Relaxed structures: LaFe4Al8

One point defect at a time was put into LaFe4Al8: Al vacancy (10-fold site); Fe vacancy; O interstitial. The perfect cell has 26 atoms. Its lattice was held, and the atoms relaxed.

LaFe4Al8 (I4/mmm), spin-polarized, relaxed in r2SCAN:
{"group": "I4/mmm", "cell": {"a": 8.889, "c": 5.012}, "sites": [["Al", "8i", 0, 0.3456, 0], ["Al", "8j", 0, 0.229, 0.5], ["Fe", "8f", 0.25, 0.25, 0.25], ["La", "2a", 0, 0, 0]]}

A neutral Al vacancy (10-fold site) in LaFe4Al8 (I4/mmm), 26-atom cell, spin-polarized, relaxed in r2SCAN:
25
Lattice="-4.4446 4.4446 2.506 4.4446 4.4446 2.506 4.4446 4.4446 -7.5181" pbc="T T T"
Al 2.371 4.445 -5.012
Al 4.433 6.44 -5.018
Al 3.045 8.858 -4.994
Fe 2.206 6.648 -3.757
Fe 6.651 6.686 -3.762
Fe 2.217 11.065 -3.759
Fe 6.678 11.087 -3.771
Fe 2.233 2.247 -3.747
Al -0.012 6.894 -2.5
Al 4.427 7.519 -2.528
Al 1.99 8.889 -2.506
Al 4.427 10.26 -2.484
La 4.404 4.444 -2.413
Al 1.37 4.468 -2.355
Fe 2.217 6.714 -1.253
Al 0.089 3.095 0.015
Al 0.089 5.794 -0.015
Al 4.448 6.527 -0.002
Al 3.045 8.921 -0.018
Fe -2.204 6.639 1.248
Fe 2.24 6.695 1.258
Al 1.37 4.422 2.355
La 4.404 4.446 2.413
Al 0.003 6.807 2.508
Al 2.088 8.889 2.506

A neutral Al vacancy (10-fold site) in LaFe4Al8 (I4/mmm), 26-atom cell, spin-polarized, relaxed in PBEsol:
25
Lattice="-4.376 4.376 2.4956 4.376 4.376 2.4956 4.376 4.376 -7.4869" pbc="T T T"
Al 2.359 4.376 -4.991
Al 4.367 6.312 -4.992
Al 2.983 8.706 -4.975
Fe 2.181 10.87 -3.753
Fe 2.191 2.21 -3.724
Fe 2.18 6.549 -3.738
Fe 6.556 6.579 -3.749
Al -0.009 6.816 -2.495
Al 4.365 7.372 -2.514
Al 1.941 8.752 -2.496
Al 4.365 10.132 -2.477
Al 1.381 4.4 -2.355
La 4.341 4.362 -2.414
Fe 2.181 6.633 -1.238
Al 0.102 3.025 0.015
Al 0.102 5.727 -0.015
Al 4.357 6.397 -0.001
Al 2.983 8.798 -0.016
Fe -2.187 6.509 1.249
Fe 2.189 6.619 1.247
Al 1.381 4.352 2.355
La 4.341 4.39 2.414
Al -0.019 6.731 2.497
Al 2.036 8.752 2.496
Fe 2.191 6.542 3.724

A neutral Fe vacancy in LaFe4Al8 (I4/mmm), 26-atom cell, spin-polarized, relaxed in r2SCAN:
25
Lattice="-4.4446 4.4446 2.506 4.4446 4.4446 2.506 4.4446 4.4446 -7.5181" pbc="T T T"
Al 2.43 4.459 -4.998
Al 4.482 6.487 -5.022
Al 5.797 8.932 -4.959
Fe 2.222 2.222 -3.759
Fe 2.23 6.702 -3.749
La 4.445 4.445 -2.506
Al 1.371 4.464 -2.507
Al 0.016 6.861 -2.499
Al 4.429 7.523 -2.515
Al 2.056 8.919 -2.509
Al 4.49 10.252 -2.47
Fe 2.215 2.228 -1.287
Fe 2.222 6.667 -1.253
Fe 2.23 11.106 -1.219
La 0 0 0
Al -0.046 3.082 -0.036
Al 2.388 4.415 0.003
Al 0.016 5.811 0.009
Al 4.429 6.473 -0.007
Al 3.074 8.87 0.001
Fe 2.214 6.632 1.243
Fe -2.222 2.222 1.253
Al -1.352 4.402 2.453
Al -0.038 6.847 2.516
Al 2.014 8.875 2.492

A neutral Fe vacancy in LaFe4Al8 (I4/mmm), 26-atom cell, spin-polarized, relaxed in PBEsol:
25
Lattice="-4.376 4.376 2.4956 4.376 4.376 2.4956 4.376 4.376 -7.4869" pbc="T T T"
Al 2.427 4.395 -4.979
Al 4.411 6.372 -4.988
Al 5.735 8.79 -4.923
Fe 2.188 2.188 -3.743
Fe 2.2 6.603 -3.725
Fe 6.567 6.568 -3.695
Al 1.367 4.386 -2.501
La 4.376 4.376 -2.496
Al 0.012 6.789 -2.488
Al 4.376 7.392 -2.5
Al 2.011 8.793 -2.487
Al 4.424 10.125 -2.44
Fe 2.185 2.184 -1.296
Fe 2.188 6.564 -1.248
Al -0.048 3.003 -0.056
La 0 0 0
Al 2.365 4.335 -0.008
Al 0 5.736 0.005
Al 4.364 6.339 -0.007
Al 3.009 8.742 0.005
Fe -2.188 2.188 1.248
Fe 2.176 6.525 1.23
Al -1.359 4.338 2.428
Al -0.035 6.756 2.492
Al 1.949 8.733 2.483

A neutral O interstitial in LaFe4Al8 (I4/mmm), 26-atom cell, spin-polarized, relaxed in r2SCAN:
27
Lattice="-4.4446 4.4446 2.506 4.4446 4.4446 2.506 4.4446 4.4446 -7.5181" pbc="T T T"
Fe 6.583 6.679 -6.234
Al 2.349 4.47 -5.027
Al 4.364 6.486 -4.982
La 8.824 8.826 -4.995
Al 5.751 8.876 -4.997
Al 2.978 8.888 -4.933
Fe 2.151 6.676 -3.732
Fe 6.607 6.658 -3.721
Fe 6.589 11.107 -3.733
Al 1.37 4.473 -2.559
La 4.4 4.508 -2.487
Al -0.064 6.904 -2.501
Al 4.347 7.549 -2.481
Al 1.948 8.899 -2.481
Al 4.371 10.246 -2.478
Fe 2.127 2.242 -1.24
Fe 2.146 6.666 -1.216
Fe 6.543 6.734 -1.242
O -0.631 4.44 -0.602
Al 2.398 4.419 0.007
Al 4.363 6.437 0.014
Al 3.02 8.883 0.015
Al -0.031 2.874 0.053
Al -0.05 6.007 0.054
Fe 2.086 6.57 1.272
Al -0.09 6.837 2.544
Al 2.002 8.875 2.549

A neutral O interstitial in LaFe4Al8 (I4/mmm), 26-atom cell, spin-polarized, relaxed in PBEsol:
27
Lattice="-4.376 4.376 2.4956 4.376 4.376 2.4956 4.376 4.376 -7.4869" pbc="T T T"
Fe 6.475 6.578 -6.205
Al 2.347 4.403 -4.988
Al 5.679 8.738 -4.962
La 8.687 8.69 -4.977
Al 4.294 6.354 -4.946
Al 2.918 8.758 -4.937
Fe 2.105 6.573 -3.708
Fe 6.493 6.556 -3.695
Fe 6.493 10.938 -3.723
Al 1.366 4.395 -2.507
La 4.32 4.438 -2.467
Al -0.079 6.852 -2.475
Al 4.284 7.413 -2.45
Al 1.874 8.766 -2.479
Al 4.295 10.108 -2.45
Fe 2.111 2.185 -1.232
Fe 2.109 6.57 -1.213
Fe 6.428 6.645 -1.224
O -0.505 4.366 -0.738
Al 2.388 4.35 0.019
Al 4.3 6.277 0.019
Al 2.915 8.744 0
Al -0.038 2.81 0.058
Al -0.06 5.93 0.053
Fe 2.052 6.466 1.272
Al -0.08 6.772 2.54
Al 1.949 8.739 2.512
